Relaxed structures from a DFT study of interstitial Li in Si2CN4 (Aea2)

They can include metastable forms and reference structures, such as a clean host or a free molecule. Learned potentials proposed many of the starting structures, and made any amorphous part.

A periodic cell (C12LiN48Si24, charge -3), relaxed in r2SCAN:
85
Lattice="10.9346 0 0 5.4673 -6.963 -7.2743 5.4673 6.963 -7.2743" pbc="T T T"
C 21.262 0.033 -13.758
C 20.022 0.078 -12.64
N 19.602 1.276 -12.297
N 19.562 -1.063 -12.168
C 13.711 0.023 -11.86
N 13.899 -1.169 -11.823
N 13.517 1.213 -11.816
Si 13.133 -4.093 -9.705
Si 15.937 -2.879 -9.659
Si 10.383 -2.77 -9.707
Si 16.982 2.795 -9.707
Si 11.488 2.865 -9.717
Si 14.258 4.165 -9.71
Si 8.738 4.255 -9.662
Si 7.746 -4.257 -9.629
N 10.699 -1.127 -9.459
C 10.948 0.047 -9.51
N 11.218 1.219 -9.492
N 16.336 -1.24 -9.401
C 16.468 -0.04 -9.428
N 16.588 1.163 -9.381
N 11.658 -3.652 -8.981
N 14.388 -3.183 -8.954
N 7.542 3.183 -8.95
N 13.011 3.23 -8.968
N 10.26 3.757 -8.973
N 15.765 3.798 -8.958
N 17.098 -3.901 -8.908
N 8.875 -3.1 -8.942
N 10.532 -5.627 -7.535
Si 11.34 -4.217 -7.356
Si 8.716 -2.817 -7.258
Si 14.146 -2.849 -7.275
Si 13.103 2.849 -7.286
Si 7.702 2.864 -7.271
Si 10.389 4.341 -7.341
N 10.571 5.977 -7.287
Si 5.924 -4.272 -7.201
Si 15.863 4.209 -7.249
N 13.764 -1.201 -7.055
C 13.531 -0.017 -7.093
N 13.277 1.163 -7.089
C 8.184 0.015 -7.006
N 8.049 1.215 -7.006
N 16.145 5.834 -7.024
N 5.525 -5.846 -6.88
N 8.311 -1.184 -6.939
N 12.902 -3.825 -6.584
N 7.492 -3.801 -6.52
N 10.248 -3.124 -6.516
N 15.688 -3.126 -6.532
N 6.19 3.236 -6.526
N 11.634 3.352 -6.523
N 14.394 3.643 -6.533
N 8.923 3.806 -6.51
Si 13.285 -4.284 -4.929
Si 7.687 -4.118 -4.852
Si 10.499 -2.851 -4.852
Si 4.903 -2.791 -4.85
Si 6.017 2.871 -4.857
Si 11.541 2.877 -4.862
Si 14.244 4.256 -4.902
Si 8.786 4.157 -4.844
C 11.039 -0.003 -4.651
N 11.166 1.199 -4.711
N 5.295 -1.154 -4.583
C 5.479 0.035 -4.633
N 5.677 1.225 -4.635
N 10.901 -1.205 -4.542
N 11.687 -3.912 -4.132
N 6.177 -3.719 -4.111
N 8.943 -3.168 -4.111
N 3.391 -3.101 -4.09
N 7.547 3.204 -4.114
N 13.039 3.222 -4.061
N 4.799 3.797 -4.092
N 10.284 3.765 -4.074
N 8.44 -1.152 -2.217
C 8.202 0.031 -2.213
N 7.972 1.215 -2.18
N 2.678 1.139 -1.956
N 2.897 -1.148 -1.921
C 3.353 0.056 -1.583
Li 1.123 -0.156 -1.045
C 4.635 0.134 -0.532

A periodic cell (C12LiN48Si24, charge -4, atomic moments summing to 0.5 μB), relaxed in r2SCAN:
85
Lattice="10.9346 0 0 5.4673 -6.963 -7.2743 5.4673 6.963 -7.2743" pbc="T T T"
C 10.895 0.026 -14.294
C 17.193 -0.075 -13.684
C 18.292 -0.085 -12.644
N 18.801 1.064 -12.098
N 18.672 -1.263 -12.017
C 13.663 0.016 -11.867
N 13.897 -1.165 -11.834
N 13.397 1.194 -11.839
Li 17.695 -0.214 -10.547
Si 7.65 -4.178 -9.676
Si 13.077 -4.125 -9.705
Si 10.36 -2.779 -9.684
Si 15.846 -2.778 -9.668
Si 11.442 2.907 -9.668
Si 8.704 4.08 -9.671
Si 14.217 4.154 -9.69
Si 16.873 2.673 -9.633
N 11.091 1.246 -9.466
N 16.192 -1.173 -9.392
N 10.684 -1.132 -9.362
C 10.891 0.057 -9.443
N 16.5 1.084 -9.33
N 14.343 -3.277 -8.957
N 12.946 3.275 -8.961
N 11.573 -3.768 -8.947
N 17.075 -3.787 -8.925
N 8.855 -3.181 -8.926
C 15.822 0.012 -8.919
N 7.504 3.098 -8.908
N 15.731 3.824 -8.945
N 10.238 3.854 -8.9
C 14.576 0.111 -7.858
N 14.165 1.323 -7.587
Si 14.193 -2.639 -7.332
N 14.072 -0.993 -7.345
Si 13.276 2.684 -7.335
Si 15.842 4.147 -7.263
Si 11.522 -4.264 -7.23
Si 5.956 -4.107 -7.248
Si 8.745 -2.853 -7.242
Si 7.701 2.839 -7.224
Si 10.584 4.268 -7.185
N 5.587 -5.741 -6.986
N 8.384 -1.199 -6.982
C 8.205 -0.004 -6.964
N 5.287 5.792 -7.005
N 11.338 -5.848 -6.925
N 8.026 1.189 -6.881
N 11.105 5.74 -6.794
N 11.678 2.951 -6.554
N 7.486 -3.776 -6.501
N 12.963 -3.544 -6.513
N 10.227 -3.271 -6.509
N 15.694 -3.131 -6.508
N 6.17 3.236 -6.502
N 8.948 3.807 -6.513
N 14.353 3.791 -6.516
Si 13.093 -4.272 -4.921
Si 11.497 2.75 -4.852
Si 14.007 4.288 -4.883
Si 7.63 -4.121 -4.822
Si 10.427 -2.906 -4.84
Si 4.853 -2.8 -4.832
Si 5.92 2.917 -4.831
Si 8.775 4.151 -4.846
N 10.781 -1.253 -4.66
N 5.143 -1.126 -4.553
C 10.939 -0.061 -4.596
C 5.333 0.07 -4.597
N 5.527 1.266 -4.582
N 11.078 1.133 -4.466
N 6.132 -3.7 -4.083
N 3.39 -3.286 -4.065
N 8.882 -3.19 -4.094
N 13.008 3.057 -4.077
N 7.47 3.248 -4.106
N 10.263 3.736 -4.082
N 4.704 3.922 -4.105
N 11.604 -3.841 -4.036
C 8.169 0.008 -2.268
N 7.891 1.175 -2.318
N 2.76 -1.247 -2.205
N 8.463 -1.159 -2.209
C 2.672 -0.045 -2.149
N 2.554 1.156 -2.047

A periodic cell (C24LiN96Si48, charge +1), relaxed in r2SCAN:
169
Lattice="0 -13.9259 0 0 0 -14.5487 10.9346 -6.963 -7.2743" pbc="T T T"
N 10.777 -8.144 -21.568
N 10.237 -17.107 -21.083
Si 7.665 -18.089 -19.404
Si 10.379 -16.735 -19.41
Si 8.736 -9.792 -19.402
N 10.711 -15.088 -19.171
C 8.216 -6.976 -19.157
N 8.386 -8.169 -19.117
N 8.05 -5.783 -19.133
N 8.88 -17.114 -18.655
N 7.526 -10.767 -18.654
N 10.256 -10.166 -18.652
Si 8.724 -16.765 -16.974
Si 7.68 -11.124 -16.977
Si 4.944 -9.793 -16.995
Si 10.413 -9.798 -16.976
Si 5.993 -4.16 -16.978
N 8.354 -15.141 -16.699
C 8.198 -13.945 -16.732
N 8.046 -12.749 -16.705
N 5.296 -8.165 -16.727
N 10.817 -8.178 -16.724
C 5.446 -6.97 -16.744
N 5.586 -5.773 -16.691
N 7.512 -17.743 -16.229
N 10.241 -17.13 -16.228
N 6.167 -10.741 -16.229
N 3.429 -10.159 -16.239
N 8.906 -10.161 -16.225
N 4.787 -3.165 -16.236
Si 7.655 -18.093 -14.551
Si 10.398 -16.779 -14.55
Si 4.95 -16.701 -14.572
Si 6 -11.081 -14.554
Si 3.28 -9.755 -14.583
Si 0.541 -11.095 -14.545
Si 8.749 -9.8 -14.549
Si 2.224 -4.113 -14.533
N 2.924 -8.087 -14.411
N 10.768 -15.154 -14.283
N 5.333 -15.084 -14.3
C 0.034 -13.916 -14.298
C 5.458 -13.885 -14.316
N 5.576 -12.687 -14.265
N 8.387 -8.172 -14.294
C 8.185 -6.984 -14.302
C 2.779 -6.905 -14.285
N 0.235 -12.727 -14.237
N 7.973 -5.798 -14.245
N 2.66 -5.711 -14.03
N 6.143 -17.689 -13.807
N 8.883 -17.141 -13.806
N 7.519 -10.756 -13.802
N 2.046 -10.66 -13.797
N 10.264 -10.178 -13.806
N 4.789 -10.082 -13.805
N 0.697 -3.769 -13.811
N 3.427 -3.102 -13.807
Si 8.722 -16.785 -12.131
Si 7.675 -11.138 -12.132
Si 2.213 -11.014 -12.125
Si 4.965 -9.759 -12.125
Si 10.419 -9.821 -12.125
Si 0.546 -4.124 -12.142
Si 5.968 -4.106 -12.137
Si 3.278 -2.695 -12.14
N 8.316 -15.167 -11.851
C 8.165 -13.971 -11.893
C 2.745 -13.825 -11.88
N 8.005 -12.775 -11.876
N 2.634 -12.629 -11.854
N 10.781 -8.196 -11.856
N 5.387 -8.115 -11.871
C 0.038 -6.952 -11.909
C 5.416 -6.917 -11.918
N 0.351 -5.783 -11.863
N 5.329 -5.696 -11.905
Li 3.131 -5.608 -11.901
N 2.857 -15.028 -11.84
N 7.496 -17.771 -11.39
N 10.238 -17.143 -11.383
N 0.696 -10.691 -11.378
N 6.162 -10.739 -11.379
N 8.903 -10.188 -11.379
N 3.428 -10.028 -11.375
N 2.093 -3.753 -11.416
N 4.782 -3.097 -11.382
Si 7.654 -18.105 -9.704
Si 10.398 -16.778 -9.709
Si 4.945 -16.718 -9.688
Si 0.536 -11.108 -9.713
Si 6.008 -11.1 -9.699
Si 3.28 -9.768 -9.674
Si 8.75 -9.81 -9.709
N 2.698 -5.756 -9.744
Si 2.222 -4.109 -9.718
C 10.928 -13.958 -9.454
C 0.035 -13.945 -9.5
N 0.198 -12.75 -9.499
C 8.188 -6.997 -9.473
C 2.789 -6.949 -9.517
N 5.314 -15.106 -9.381
N 10.754 -15.149 -9.441
C 5.461 -13.911 -9.439
N 5.602 -12.715 -9.435
N 8.368 -8.188 -9.448
N 7.995 -5.808 -9.442
N 2.909 -8.13 -9.342
N 6.141 -17.723 -8.96
N 8.881 -17.143 -8.965
N 7.529 -10.771 -8.957
N 2.052 -10.74 -8.961
N 10.268 -10.156 -8.958
N 0.708 -3.818 -8.967
N 4.798 -10.121 -8.95
N 3.427 -3.172 -8.946
Si 8.72 -16.764 -7.292
Si 2.206 -11.118 -7.282
Si 7.685 -11.124 -7.279
Si 4.951 -9.793 -7.263
Si 10.405 -9.769 -7.289
Si 0.546 -4.178 -7.282
Si 5.992 -4.157 -7.278
Si 3.265 -2.824 -7.262
C 8.205 -13.942 -7.053
C 0.011 -7.001 -7.055
N 0.197 -5.809 -7.05
N 2.869 -15.135 -6.997
N 8.341 -15.139 -7.043
C 2.725 -13.939 -7.046
N 2.578 -12.744 -7.039
N 8.074 -12.744 -7.001
N 5.324 -8.172 -6.982
C 5.464 -6.975 -7.029
N 5.597 -5.777 -7.021
N 7.51 -17.733 -6.533
N 0.689 -10.776 -6.533
N 6.168 -10.772 -6.532
N 3.428 -10.157 -6.533
N 8.899 -10.144 -6.531
N 2.058 -3.819 -6.532
N 4.783 -3.18 -6.529
Si 4.938 -16.759 -4.85
Si 0.531 -11.144 -4.858
Si 6.011 -11.132 -4.856
Si 3.266 -9.811 -4.854
Si 2.215 -4.18 -4.852
N 5.309 -15.139 -4.571
C 5.476 -13.946 -4.608
N 0.161 -12.77 -4.6
N 5.642 -12.753 -4.582
N 2.89 -8.191 -4.575
C 2.742 -6.996 -4.611
N 2.592 -5.8 -4.585
C 0.006 -0.039 -4.621
N 6.151 -17.735 -4.106
N 2.046 -10.781 -4.108
N 4.786 -10.167 -4.114
N 0.701 -3.827 -4.097
N 3.423 -3.199 -4.104
Si 2.204 -11.135 -2.432
Si 0.545 -4.184 -2.419
Si 3.264 -2.838 -2.431
C 2.71 -13.955 -2.183
N 2.573 -12.758 -2.152
N 2.84 -15.155 -2.148
N 0.169 -5.802 -2.123
N 0.691 -10.767 -1.677
N 2.075 -3.849 -1.67

A periodic cell (C24LiN96Si48, charge -1), relaxed in r2SCAN:
169
Lattice="0 -13.9259 0 0 0 -14.5487 10.9346 -6.963 -7.2743" pbc="T T T"
N 10.873 -8.173 -21.532
N 10.219 -17.141 -21.065
Si 7.641 -18.109 -19.396
Si 10.379 -16.757 -19.396
Si 8.76 -9.856 -19.4
C 8.237 -7.028 -19.221
N 8.077 -5.835 -19.228
N 10.673 -15.117 -19.142
N 8.301 -8.231 -19.042
N 7.536 -10.821 -18.657
N 10.287 -10.18 -18.676
N 8.87 -17.168 -18.643
N 6.127 -3.92 -18.618
Li 6.749 -7.265 -17.413
Si 8.685 -16.821 -16.965
Si 7.664 -11.162 -16.969
Si 10.417 -9.807 -16.998
Si 4.915 -9.745 -16.927
Si 5.915 -4.311 -16.897
N 10.734 -8.16 -16.755
N 8.288 -15.196 -16.694
C 8.158 -13.996 -16.726
N 8.028 -12.796 -16.7
N 5.232 -8.144 -16.594
N 5.554 -5.898 -16.577
N 7.499 -17.831 -16.222
N 10.228 -17.139 -16.233
N 6.17 -10.747 -16.225
N 3.422 -10.244 -16.233
N 8.906 -10.192 -16.247
N 4.801 -3.149 -16.239
C 4.856 -6.952 -16.145
C 3.616 -6.858 -15.07
N 3.216 -5.651 -14.771
Si 10.387 -16.75 -14.566
Si 4.932 -16.724 -14.563
Si 8.739 -9.801 -14.574
Si 3.303 -9.607 -14.619
N 3.127 -7.97 -14.572
Si 2.37 -4.261 -14.627
Si 7.647 -18.098 -14.531
Si 0.566 -11.071 -14.545
Si 5.988 -11.084 -14.544
N 8.361 -8.163 -14.395
N 5.348 -15.104 -14.298
N 10.744 -15.116 -14.328
C 0.114 -13.937 -14.296
C 5.493 -13.909 -14.314
C 10.924 -13.924 -14.349
N 0.29 -12.739 -14.271
N 5.649 -12.715 -14.264
C 8.191 -6.973 -14.3
N 8.029 -5.785 -14.165
N 6.146 -17.691 -13.793
N 8.879 -17.113 -13.811
N 7.521 -10.738 -13.799
N 2.045 -10.563 -13.81
N 4.782 -10.123 -13.793
N 10.253 -10.138 -13.812
N 0.767 -3.9 -13.845
N 3.416 -3.108 -13.805
Si 2.227 -11.009 -12.165
Si 0.6 -4.184 -12.158
Si 8.72 -16.729 -12.14
Si 7.674 -11.081 -12.121
Si 10.411 -9.769 -12.136
Si 4.947 -9.735 -12.139
Si 5.972 -4.106 -12.121
Si 3.263 -2.746 -12.145
N 2.633 -12.648 -11.969
C 10.924 -20.865 -11.918
N 8.35 -15.097 -11.902
C 8.198 -13.902 -11.896
C 2.754 -13.847 -11.931
N 5.37 -8.121 -11.85
N 10.783 -8.137 -11.902
C 0.01 -6.979 -11.871
C 5.459 -6.918 -11.876
N 2.877 -15.046 -11.831
N 8.047 -12.706 -11.832
N 0.263 -5.801 -11.795
N 5.57 -5.718 -11.82
N 7.501 -17.686 -11.38
N 10.233 -17.079 -11.379
N 0.702 -10.718 -11.381
N 6.163 -10.71 -11.37
N 3.434 -10.071 -11.362
N 8.898 -10.112 -11.374
N 2.076 -3.744 -11.379
N 4.78 -3.102 -11.377
Si 7.651 -18.048 -9.707
Si 4.932 -16.696 -9.699
Si 10.387 -16.721 -9.696
Si 0.545 -11.101 -9.714
Si 6.014 -11.067 -9.697
Si 8.761 -9.757 -9.691
Si 3.278 -9.742 -9.687
Si 2.23 -4.108 -9.709
N 0.22 -12.747 -9.481
C 8.207 -6.939 -9.465
C 0.015 -0.01 -9.506
N 5.306 -15.077 -9.4
N 10.721 -15.092 -9.434
C 5.485 -13.887 -9.443
N 5.667 -12.696 -9.418
N 2.911 -8.121 -9.382
N 8.422 -8.124 -9.424
C 2.768 -6.924 -9.446
N 7.993 -5.753 -9.439
N 2.629 -5.727 -9.438
N 6.141 -17.681 -8.953
N 8.87 -17.093 -8.952
N 0.709 -3.776 -8.958
N 2.048 -10.711 -8.949
N 7.528 -10.709 -8.946
N 4.791 -10.116 -8.935
N 10.264 -10.136 -8.949
N 3.424 -3.129 -8.938
Si 8.719 -16.756 -7.273
Si 2.207 -11.082 -7.274
Si 7.704 -11.098 -7.279
Si 4.956 -9.784 -7.255
Si 10.499 -9.816 -7.271
Si 0.543 -4.14 -7.285
Si 5.984 -4.137 -7.284
Si 3.273 -2.798 -7.255
C 8.211 -13.93 -7.051
N 2.91 -15.1 -6.956
N 8.342 -15.128 -7.006
C 2.737 -13.908 -7.025
N 2.561 -12.716 -7.036
N 8.078 -12.731 -7.039
N 5.339 -8.161 -6.973
C 5.473 -6.964 -7.044
N 0.168 -5.769 -7.043
N 5.612 -5.767 -7.049
N 7.495 -17.722 -6.518
N 6.185 -10.752 -6.516
N 0.689 -10.723 -6.532
N 3.438 -10.142 -6.512
N 8.943 -10.142 -6.531
N 2.052 -3.778 -6.531
N 4.783 -3.18 -6.51
Si 0.522 -11.081 -4.855
Si 2.209 -4.138 -4.852
Si 4.968 -16.793 -4.819
Si 5.996 -11.131 -4.837
Si 3.283 -9.782 -4.828
N 5.423 -15.177 -4.559
C 5.506 -13.972 -4.615
N 5.595 -12.767 -4.62
N 0.127 -12.706 -4.609
N 2.909 -8.154 -4.573
C 2.742 -6.961 -4.615
N 2.57 -5.768 -4.613
N 2.037 -10.739 -4.109
N 4.806 -10.129 -4.088
N 0.688 -3.776 -4.119
N 3.432 -3.175 -4.112
Si 2.176 -11.114 -2.428
Si 0.555 -4.122 -2.433
Si 3.288 -2.806 -2.433
N 2.972 -15.097 -2.211
C 2.695 -13.928 -2.229
N 2.407 -12.762 -2.199
C 0.002 -6.943 -2.194
N 0.199 -5.755 -2.184
N 0.664 -10.726 -1.679
N 2.034 -3.706 -1.704

A periodic cell (C24LiN96Si48, charge -3), relaxed in r2SCAN:
169
Lattice="0 -13.9259 0 0 0 -14.5487 10.9346 -6.963 -7.2743" pbc="T T T"
N 10.874 -8.199 -21.577
N 10.25 -17.17 -21.077
Si 8.595 -9.734 -19.475
Si 7.59 -18.279 -19.431
Si 10.352 -16.8 -19.4
N 7.792 -8.296 -19.424
N 7.763 -6.011 -19.258
N 10.589 -15.126 -19.14
C 10.85 -13.944 -19.148
N 8.877 -17.324 -18.656
N 7.549 -10.897 -18.669
N 10.203 -10.088 -18.733
N 6.126 -17.797 -18.595
Li 6.834 -7.162 -17.675
Si 8.685 -16.879 -17.01
Si 7.665 -11.197 -16.993
Si 10.361 -9.771 -17.05
Si 4.954 -9.73 -16.944
Si 5.914 -4.3 -16.912
N 8.298 -15.229 -16.815
C 8.164 -14.03 -16.764
N 8.03 -12.831 -16.652
N 10.651 -8.123 -16.748
N 5.296 -8.134 -16.611
N 5.553 -5.878 -16.573
N 8.886 -10.204 -16.255
N 7.492 -17.825 -16.209
N 10.234 -17.152 -16.243
N 6.175 -10.77 -16.231
N 3.45 -10.228 -16.242
C 4.894 -6.953 -16.158
N 4.788 -3.14 -16.235
C 3.64 -6.865 -15.082
N 3.221 -5.66 -14.79
Si 4.92 -16.741 -14.559
Si 10.398 -16.749 -14.58
Si 5.993 -11.101 -14.557
Si 8.717 -9.808 -14.59
Si 3.325 -9.615 -14.625
N 3.157 -7.975 -14.571
Si 2.36 -4.277 -14.629
Si 7.649 -18.101 -14.532
Si 0.592 -11.097 -14.548
N 10.723 -15.098 -14.362
C 10.91 -13.905 -14.389
N 8.335 -8.173 -14.382
N 5.321 -15.117 -14.274
C 0.131 -13.966 -14.321
C 5.48 -13.924 -14.304
N 0.343 -12.772 -14.294
N 5.648 -12.731 -14.263
C 8.174 -6.982 -14.301
N 8.025 -5.792 -14.161
N 0.755 -3.915 -13.86
N 6.15 -17.689 -13.786
N 8.896 -17.129 -13.808
N 7.521 -10.76 -13.8
N 2.073 -10.578 -13.814
N 4.796 -10.138 -13.795
N 10.233 -10.13 -13.825
N 3.406 -3.126 -13.799
Si 2.248 -11 -12.159
Si 0.508 -4.157 -12.167
Si 8.732 -16.754 -12.134
Si 7.669 -11.099 -12.121
Si 4.965 -9.753 -12.14
Si 10.397 -9.768 -12.148
Si 5.972 -4.113 -12.116
Si 3.245 -2.765 -12.138
N 2.639 -12.649 -11.959
N 8.385 -15.113 -11.909
C 8.217 -13.92 -11.904
C 2.764 -13.849 -11.928
N 5.403 -8.138 -11.871
N 10.762 -8.131 -11.916
C 5.489 -6.936 -11.889
N 2.897 -15.049 -11.84
N 8.056 -12.726 -11.843
N 0.158 -5.794 -11.81
N 5.601 -5.736 -11.837
N 7.496 -17.683 -11.369
N 10.248 -17.104 -11.383
N 0.729 -10.694 -11.378
N 6.16 -10.741 -11.37
N 3.461 -10.072 -11.352
N 8.89 -10.125 -11.385
N 2.016 -3.733 -11.394
N 4.76 -3.142 -11.362
Si 7.65 -18.083 -9.694
Si 4.955 -16.752 -9.674
Si 10.393 -16.749 -9.696
Si 0.581 -11.088 -9.711
Si 5.993 -11.085 -9.686
Si 8.743 -9.797 -9.694
Si 3.324 -9.717 -9.669
Si 2.197 -4.088 -9.724
N 10.734 -15.111 -9.456
C 0.001 -13.913 -9.51
C 5.481 -13.923 -9.458
N 0.291 -12.742 -9.477
N 5.587 -12.72 -9.455
C 8.217 -6.979 -9.487
C 2.752 -6.903 -9.461
N 8.072 -5.783 -9.511
N 2.57 -5.711 -9.453
N 5.38 -15.127 -9.408
N 8.39 -8.17 -9.424
N 2.912 -8.096 -9.423
N 8.88 -17.123 -8.952
N 7.528 -10.777 -8.97
N 10.26 -10.158 -8.973
N 0.676 -3.726 -8.991
N 3.413 -3.124 -8.957
N 6.132 -17.78 -8.938
N 2.082 -10.688 -8.944
N 4.831 -10.076 -8.916
Si 8.729 -16.793 -7.261
Si 7.699 -11.154 -7.288
Si 2.27 -11.044 -7.266
Si 10.472 -9.847 -7.285
Si 0.523 -4.109 -7.321
Si 3.299 -2.811 -7.267
Si 5.075 -9.672 -7.204
Si 6.012 -4.312 -7.235
C 8.281 -13.964 -7.079
N 8.146 -12.769 -7.098
N 0.154 -5.749 -7.092
N 8.431 -15.155 -7.01
N 2.978 -15.084 -6.993
C 2.795 -13.89 -7.035
N 2.607 -12.696 -7.024
N 5.794 -5.894 -6.888
N 5.615 -8.196 -6.812
N 8.942 -10.199 -6.569
N 2.024 -3.741 -6.555
N 7.506 -17.7 -6.516
N 6.168 -10.9 -6.545
N 0.722 -10.697 -6.542
N 3.485 -10.079 -6.52
C 6.173 -7.069 -6.456
N 4.78 -3.272 -6.528
C 7.372 -7.122 -5.317
Si 4.968 -16.826 -4.851
Si 0.56 -11.069 -4.869
Si 2.199 -4.128 -4.882
Si 6.005 -11.171 -4.849
Si 3.334 -9.754 -4.839
N 5.362 -15.187 -4.653
C 0.008 -13.901 -4.666
N 2.532 -5.763 -4.664
C 5.464 -13.986 -4.62
N 0.186 -12.709 -4.644
C 2.755 -6.948 -4.629
N 5.558 -12.784 -4.529
N 2.946 -8.133 -4.533
N 2.067 -10.714 -4.121
N 4.831 -10.144 -4.088
N 0.68 -3.771 -4.138
N 3.421 -3.183 -4.126
Si 0.557 -4.129 -2.452
Si 2.211 -11.099 -2.443
Si 3.281 -2.814 -2.448
C 2.71 -13.925 -2.255
N 2.939 -15.104 -2.224
N 2.468 -12.748 -2.236
C 0.013 -6.961 -2.222
N 0.21 -5.773 -2.224
N 0.691 -10.736 -1.686
N 2.033 -3.72 -1.711

A periodic cell (C24LiN96Si48, charge -2, atomic moments summing to 0.5 μB), relaxed in r2SCAN:
169
Lattice="0 -13.9259 0 0 0 -14.5487 10.9346 -6.963 -7.2743" pbc="T T T"
N 10.679 -8.166 -21.561
C 10.93 -6.985 -21.573
N 10.277 -17.124 -21.109
Si 7.665 -18.093 -19.408
Si 10.411 -16.756 -19.436
Si 8.678 -9.846 -19.402
C 8.161 -7.007 -19.165
N 10.775 -15.127 -19.142
N 8.323 -8.203 -19.148
N 8.001 -5.81 -19.12
N 8.912 -17.147 -18.665
N 10.221 -10.176 -18.657
N 7.474 -10.809 -18.637
Si 8.738 -16.751 -17.002
Si 7.637 -11.12 -16.965
Si 10.377 -9.783 -16.991
Si 4.923 -9.747 -16.981
Si 5.993 -4.105 -16.985
N 8.37 -15.118 -16.776
C 10.918 -6.954 -16.768
C 8.189 -13.927 -16.733
N 5.337 -8.128 -16.683
N 10.738 -8.146 -16.748
C 5.488 -6.934 -16.739
N 5.649 -5.739 -16.726
N 8.023 -12.737 -16.626
N 7.522 -17.694 -16.226
N 10.251 -17.096 -16.236
N 6.14 -10.718 -16.215
N 3.407 -10.058 -16.225
N 8.873 -10.146 -16.226
N 4.783 -3.162 -16.217
Si 7.672 -18.044 -14.551
Si 4.945 -16.706 -14.562
Si 10.405 -16.729 -14.562
Si 0.571 -11.14 -14.58
Si 8.717 -9.773 -14.553
Si 3.253 -9.719 -14.564
Si 2.22 -4.051 -14.592
Si 5.968 -11.071 -14.548
C 2.749 -6.891 -14.351
N 2.619 -5.692 -14.392
N 5.358 -15.09 -14.265
N 10.771 -15.094 -14.319
C 5.461 -13.889 -14.302
C 10.927 -13.899 -14.336
N 5.585 -12.69 -14.257
N 8.346 -8.14 -14.31
C 8.194 -6.944 -14.323
N 8.042 -5.748 -14.276
N 0.232 -12.766 -14.231
N 2.886 -8.088 -14.246
N 6.161 -17.682 -13.797
N 8.897 -17.084 -13.798
N 2.063 -10.715 -13.802
N 7.494 -10.727 -13.795
N 4.771 -10.081 -13.795
N 10.232 -10.12 -13.798
N 0.699 -3.759 -13.806
N 3.435 -3.123 -13.788
Si 8.758 -16.732 -12.113
Si 2.215 -11.075 -12.133
Si 7.646 -11.094 -12.122
Si 10.379 -9.762 -12.113
Si 4.928 -9.745 -12.12
Si 0.538 -4.141 -12.138
Si 6.016 -4.11 -12.122
Si 3.275 -2.788 -12.115
C 10.927 -20.869 -11.896
N 8.42 -15.097 -11.855
C 2.763 -13.892 -11.877
C 8.195 -13.914 -11.885
N 2.614 -12.697 -11.861
N 7.969 -12.73 -11.862
N 10.699 -8.127 -11.853
C 0.021 -6.973 -11.913
C 5.478 -6.93 -11.877
N 0.222 -5.783 -11.89
N 5.653 -5.739 -11.855
N 2.914 -15.088 -11.823
N 5.304 -8.122 -11.835
N 7.528 -17.685 -11.367
N 10.263 -17.107 -11.375
N 0.699 -10.739 -11.384
N 6.14 -10.717 -11.369
N 3.418 -10.099 -11.367
N 8.869 -10.149 -11.364
N 2.045 -3.751 -11.372
N 4.787 -3.164 -11.365
Si 7.712 -18.059 -9.69
Si 10.494 -16.779 -9.692
Si 4.956 -16.745 -9.686
Si 0.539 -11.094 -9.711
Si 5.983 -11.101 -9.694
Si 3.273 -9.761 -9.685
Si 8.704 -9.818 -9.675
Si 2.2 -4.115 -9.696
C 5.439 -13.917 -9.475
N 0.163 -12.725 -9.458
N 5.541 -12.717 -9.476
C 8.196 -6.981 -9.468
C 2.724 -6.943 -9.459
N 8.062 -5.78 -9.466
N 5.313 -15.115 -9.426
N 10.913 -15.142 -9.44
N 8.322 -8.181 -9.421
N 2.889 -8.136 -9.412
N 2.554 -5.749 -9.448
N 8.947 -17.102 -8.956
N 2.05 -10.735 -8.956
N 0.682 -3.751 -8.952
N 6.186 -17.703 -8.946
N 7.494 -10.796 -8.929
N 10.222 -10.18 -8.945
N 4.786 -10.118 -8.938
N 3.438 -3.179 -8.94
C 8.291 -13.967 -7.379
Si 8.736 -16.708 -7.272
Si 2.208 -11.083 -7.275
Si 10.362 -9.808 -7.27
Si 0.529 -4.11 -7.274
Si 6.009 -4.131 -7.259
Si 3.289 -2.803 -7.26
Si 7.629 -11.238 -7.238
Si 4.962 -9.796 -7.244
N 2.886 -15.102 -7.033
C 2.735 -13.906 -7.048
N 2.57 -12.713 -7.023
N 5.36 -8.162 -7.004
C 5.469 -6.961 -7.041
N 5.573 -5.757 -7.029
N 0.144 -5.74 -7.028
N 7.879 -12.854 -6.867
N 8.256 -15.152 -6.849
N 7.548 -17.773 -6.543
N 6.115 -10.814 -6.486
N 0.685 -10.727 -6.544
N 8.861 -10.216 -6.522
N 3.418 -10.11 -6.538
N 2.045 -3.76 -6.533
N 4.809 -3.13 -6.519
Li 6.778 -14.091 -5.56
Si 0.558 -11.082 -4.859
Si 3.272 -9.751 -4.857
Si 2.191 -4.124 -4.85
Si 4.926 -16.649 -4.814
Si 5.904 -11.233 -4.784
C 2.686 -6.945 -4.652
N 0.199 -12.72 -4.624
N 2.901 -8.126 -4.632
N 2.455 -5.766 -4.621
N 5.249 -15.048 -4.513
N 5.514 -12.796 -4.435
N 6.169 -17.672 -4.11
N 2.034 -10.674 -4.127
N 4.788 -10.059 -4.112
N 0.67 -3.753 -4.106
N 3.431 -3.241 -4.115
C 4.861 -13.876 -4.029
C 3.628 -13.807 -2.938
N 3.209 -12.608 -2.629
Si 2.365 -11.218 -2.497
Si 3.308 -2.634 -2.493
N 3.148 -14.922 -2.434
Si 0.568 -4.11 -2.423
C 0.124 -6.976 -2.183
N 0.299 -5.777 -2.158
N 0.763 -10.864 -1.719
N 2.05 -3.603 -1.69
